Relaxed structures: AlBN2

One point defect at a time was put into AlBN2: B-on-N antisite (next to 1 Al and 3 B); N vacancy (next to 1 B). The perfect cell has 36 atoms. Its lattice was held, and the atoms relaxed.

A neutral B-on-N antisite (next to 1 Al and 3 B) in AlBN2 (P3m1), 36-atom cell, relaxed in PBEsol (Quantum ESPRESSO):
{"group": "R3m", "cell": {"a": 8.553, "c": 14.008}, "sites": [["Al", "3a", 0, 0, 0.1672], ["Al", "3a", 0, 0, 0.499], ["Al", "3a", 0, 0, 0.8316], ["Al", "18c", 0.0011, 0.3338, 0.1673], ["B", "3a", 0, 0, 0.6822], ["B", "9b", 0.2139, 0.4278, 0.3333], ["B", "9b", 0.2188, 0.1094, 0.9943], ["B", "9b", 0.221, 0.442, 0.995], ["N", "3a", 0, 0, 0.0314], ["N", "3a", 0, 0, 0.3651], ["N", "9b", 0.2209, 0.1105, 0.5553], ["N", "9b", 0.2216, 0.1108, 0.8857], ["N", "9b", 0.222, 0.4441, 0.8852], ["N", "18c", 0.0097, 0.3372, 0.0323]]}

A neutral N vacancy (next to 1 B) in AlBN2 (P3m1), 36-atom cell, spin-polarized, relaxed in PBEsol (Quantum ESPRESSO):
{"group": "R3m", "cell": {"a": 8.553, "c": 14.008}, "sites": [["Al", "9b", 0.1013, 0.2025, 0.7232], ["Al", "9b", 0.1097, 0.5549, 0.0544], ["Al", "9b", 0.1101, 0.555, 0.7246], ["B", "3a", 0, 0, 0.2163], ["B", "3a", 0, 0, 0.5484], ["B", "3a", 0, 0, 0.8952], ["B", "18c", 0.0036, 0.3344, 0.5499], ["N", "3a", 0, 0, 0.1084], ["N", "3a", 0, 0, 0.4397], ["N", "9b", 0.1087, 0.5544, 0.2528], ["N", "9b", 0.1101, 0.2202, 0.922], ["N", "9b", 0.1101, 0.5551, 0.9197], ["N", "18c", 0.0007, 0.3279, 0.7746]]}
